Relaxed structures: LaAuSbBi

Superlattices of LaAuSbBi and CeAuSbBi were built with (010) interfaces. Each has n planes of La and then n of Ce, and n was varied. Indices refer to the conventional cell of the ordered crystal (Pmm2). On the tetragonal axes of the simpler crystal in which Sb and Bi aren't told apart, (010) is of the type {100}. Each stands free: its atoms and lattice relaxed, so the two kinds of layer share one in-plane lattice. The two pure crystals are given unstrained, in the same structure.

LaAuSbBi (Pmm2), relaxed in PBEsol (VASP):
{"group": "Pmm2", "cell": {"a": 4.542, "b": 4.545, "c": 10.108}, "sites": [["Au", "1a", 0, 0, 0.0042], ["Au", "1d", 0.5, 0.5, 0.0044], ["Bi", "1a", 0, 0, 0.5001], ["Bi", "1b", 0, 0.5, 0.8168], ["La", "1b", 0, 0.5, 0.2451], ["La", "1c", 0.5, 0, 0.7562], ["Sb", "1c", 0.5, 0, 0.1729], ["Sb", "1d", 0.5, 0.5, 0.5003]]}
